Computed properties of Sc6BSnSi (P-6)

Sc6BSnSi was built from Ti6BSnSi (P-6; itself made from Ti6BSi2 by substitution) by replacing Ti by Sc.

How was it computed?
We optimised the atoms and lattice with plane-wave PBEsol in VASP, keeping the symmetry. We then ran r2SCAN (GPAW) on the result. For comparison we relaxed it with the machine-learned potential PET-OMat-S and revPBE (Quantum ESPRESSO).

Computing times, on virtual CPUs of a shared server
Method | k-points | One run
PBEsol (VASP) | 5×5×9 | not given
revPBE (Quantum ESPRESSO) | 5×5×9 | 2.2 min on 6 CPUs
r2SCAN (GPAW) | 5×5×9 | not given
PET-OMat-S | n/a | under 1 s on 1 CPU
One run is the wall time to compute the 9-atom cell from scratch, at fixed geometry with those k-points, plus any analysis of its bands, orbitals and charges, which differs between methods.

The density of states is a broadened average over interpolated bands, and can be 20% or more from the value at the Fermi level itself.

Where are the atoms?
The crystal is hexagonal (P-6). Its primitive cell in extended XYZ format, in Å:
9
Lattice="7.4909 0 0 -3.7454 6.4873 0 0 0 3.5997" pbc="T T T"
B 0 0 0
Si 0 4.325 1.8
Sc -2.011 6.468 1.8
Sc 2.862 4.995 1.8
Sc -0.851 1.511 1.8
Sc 0.744 6.314 0
Sc 1.351 2.686 0
Sc -2.095 3.975 0
Sn 3.745 2.162 1.8

What does the calculation predict?
Method | Formation energy (eV/atom) | Volume per atom (Å³) | Bulk modulus (GPa) | Density of states at E_F (states/eV per atom)
PBEsol | −0.493 | 19.44 | n/a | 1.52
PET-OMat-S | −0.461 | 20.15 | 78 | n/a
r2SCAN | n/a | n/a | n/a | 1.31
revPBE | −0.432 | 20.56 | n/a | 1.54

It has no band gap in PBEsol, and the states at the Fermi level are mainly Sc d.

What is known of its stability?
At 0 K, PET-OMat-S finds no imaginary vibration in a supercell of 18 atoms.